Relaxed structures: InAlN2

A uniaxial stress strained InAlN2 along [010]. Positive strain is tensile. Indices refer to the conventional cell of the ordered crystal (Pmn21). The atoms and the rest of the lattice relaxed, so that the only stress is the imposed one.

InAlN2 (Pmn21), -1.6% uniaxial strain along [010], relaxed in r2SCAN (VASP):
{"group": "Pmn2_1", "cell": {"a": 3.314, "b": 5.767, "c": 5.305}, "sites": [["Al", "2a", 0, 0.4202, 0.5023], ["In", "2a", 0, 0.0985, 0.0014], ["N", "2a", 0, 0.1109, 0.5968], ["N", "2a", 0, 0.452, 0.1395]]}

InAlN2 (Pmn21), -1.6% uniaxial strain along [010], relaxed in PBEsol (Quantum ESPRESSO):
{"group": "Pmn2_1", "cell": {"a": 3.313, "b": 5.742, "c": 5.31}, "sites": [["Al", "2a", 0, 0.4205, 0.5019], ["In", "2a", 0, 0.0981, 0.0006], ["N", "2a", 0, 0.1089, 0.5986], ["N", "2a", 0, 0.4512, 0.1389]]}

InAlN2 (Pmn21), -0.8% uniaxial strain along [010], relaxed in r2SCAN (VASP):
{"group": "Pmn2_1", "cell": {"a": 3.304, "b": 5.814, "c": 5.293}, "sites": [["Al", "2a", 0, 0.42, 0.5023], ["In", "2a", 0, 0.099, 0.0024], ["N", "2a", 0, 0.112, 0.5964], ["N", "2a", 0, 0.4511, 0.1389]]}

InAlN2 (Pmn21), -0.8% uniaxial strain along [010], relaxed in PBEsol (Quantum ESPRESSO):
{"group": "Pmn2_1", "cell": {"a": 3.303, "b": 5.788, "c": 5.299}, "sites": [["Al", "2a", 0, 0.4202, 0.502], ["In", "2a", 0, 0.0985, 0.0016], ["N", "2a", 0, 0.11, 0.5982], ["N", "2a", 0, 0.4501, 0.1382]]}

InAlN2 (Pmn21), +0.8% uniaxial strain along [010], relaxed in r2SCAN (VASP):
{"group": "Pmn2_1", "cell": {"a": 3.286, "b": 5.908, "c": 5.269}, "sites": [["Al", "2a", 0, 0.4195, 0.5025], ["In", "2a", 0, 0.0997, 0.0045], ["N", "2a", 0, 0.1141, 0.5954], ["N", "2a", 0, 0.4492, 0.1376]]}

InAlN2 (Pmn21), +0.8% uniaxial strain along [010], relaxed in PBEsol (Quantum ESPRESSO):
{"group": "Pmn2_1", "cell": {"a": 3.284, "b": 5.882, "c": 5.275}, "sites": [["Al", "2a", 0, 0.4196, 0.5021], ["In", "2a", 0, 0.0992, 0.0036], ["N", "2a", 0, 0.1122, 0.5973], ["N", "2a", 0, 0.4481, 0.1369]]}

InAlN2 (Pmn21), +1.6% uniaxial strain along [010], relaxed in r2SCAN (VASP):
{"group": "Pmn2_1", "cell": {"a": 3.278, "b": 5.955, "c": 5.256}, "sites": [["Al", "2a", 0, 0.4193, 0.5026], ["In", "2a", 0, 0.1, 0.0056], ["N", "2a", 0, 0.115, 0.5949], ["N", "2a", 0, 0.4484, 0.1369]]}

InAlN2 (Pmn21), +1.6% uniaxial strain along [010], relaxed in PBEsol (Quantum ESPRESSO):
{"group": "Pmn2_1", "cell": {"a": 3.276, "b": 5.928, "c": 5.263}, "sites": [["Al", "2a", 0, 0.4194, 0.5023], ["In", "2a", 0, 0.0995, 0.0047], ["N", "2a", 0, 0.1131, 0.5968], ["N", "2a", 0, 0.4472, 0.1363]]}

InAlN2 (Pmn21), +1.6% uniaxial strain along [010], other dimensions held, relaxed in r2SCAN (VASP):
{"group": "Pmn2_1", "cell": {"a": 3.295, "b": 5.955, "c": 5.281}, "sites": [["Al", "2a", 0, 0.4194, 0.5025], ["In", "2a", 0, 0.0993, 0.0049], ["N", "2a", 0, 0.1147, 0.5954], ["N", "2a", 0, 0.4484, 0.1372]]}

InAlN2 (Pmn21), +1.6% uniaxial strain along [010], other dimensions held, relaxed in PBEsol (Quantum ESPRESSO):
{"group": "Pmn2_1", "cell": {"a": 3.293, "b": 5.928, "c": 5.287}, "sites": [["Al", "2a", 0, 0.4196, 0.5022], ["In", "2a", 0, 0.0987, 0.0041], ["N", "2a", 0, 0.1128, 0.5973], ["N", "2a", 0, 0.4472, 0.1365]]}
